Computed properties of ScTiSi (P4/nmm)

This crystal was derived from ZrTiSi (P4/nmm) by replacing Zr by Sc.

Method
The geometry is from r2SCAN (our DFT code, 500 eV cutoff) under symmetry constraints. Values from PBEsol (our DFT code) follow a separate relaxation.

Computing times, on virtual CPUs of a shared AMD EPYC server
Method | k-points | One run
r2SCAN (our DFT code) | 10×10×5 | 26 s on 1 CPU
PBEsol (our DFT code) | 10×10×5 | 31 s on 1 CPU
SCAN (VASP) | 10×10×5 | not given
mBEEF (VASP) | 10×10×5 | not given
HSE06 (our DFT code) | 8×8×4 | 65 s on 2 CPUs
One run is the wall time to compute the 6-atom cell from scratch, at fixed geometry with those k-points, plus any analysis of its bands, orbitals and charges, which differs between methods.

The plasma energy is the unscreened one, from the bands' slopes on the Fermi surface, which was sampled on a fine grid of its own, and not on the k-mesh. It is not the plasmon's energy, which is shifted by transitions between bands. Among metals that have been measured, Drude fits to optical data mostly come within 10% of such values for simple and noble metals. They are up to about 40% lower for transition metals and their compounds, and lower still for strongly correlated ones. The mean over directions is a root mean square, and can be far from the value in any one direction: here the values in the basal plane and along c differ by a factor of up to 1.6. The resistivity is only the part that phonons cause in a perfect, ordered crystal, by the Boltzmann equation with harmonic phonons and no thermal expansion. In tests, half of 74 compounds measured 1.1 to 2 times r2SCAN's value, or 1.2 to 2.1 times PBEsol's, in part from their defects. A quarter measured more, carbides often several times as much, and a few about a third less than was computed. The mean over directions is the inverse of the mean conductivity, and is near a polycrystal's value.

Structure
{"space_group": "P4/nmm (No. 129, origin choice 1)", "abc_angstrom": [3.883, 3.883, 7.211], "angles": [90, 90, 90], "sites": [["Si", "2c", 0, 0.5, 0.257], ["Ti", "2a", 0, 0, 0], ["Sc", "2c", 0.5, 0, 0.3445]]}

Properties
Property | Method and value
Formation energy (eV/atom) | r2SCAN gives −0.748, PBEsol gives −0.739
Volume per atom (Å³) | r2SCAN gives 18.12, PBEsol gives 17.60
Resistivity from phonons at 300 K (mean over directions), in μΩ cm | r2SCAN gives 43.7, PBEsol gives 46.9
Drude plasma energy (mean over directions), in eV | r2SCAN gives 2.65, PBEsol gives 2.80

It has no band gap in r2SCAN, and the states at the Fermi level are mainly Ti d and Sc d. It has none in HSE06 either.

Stability
At 0 K, r2SCAN finds no imaginary vibration in a supercell of 192 atoms.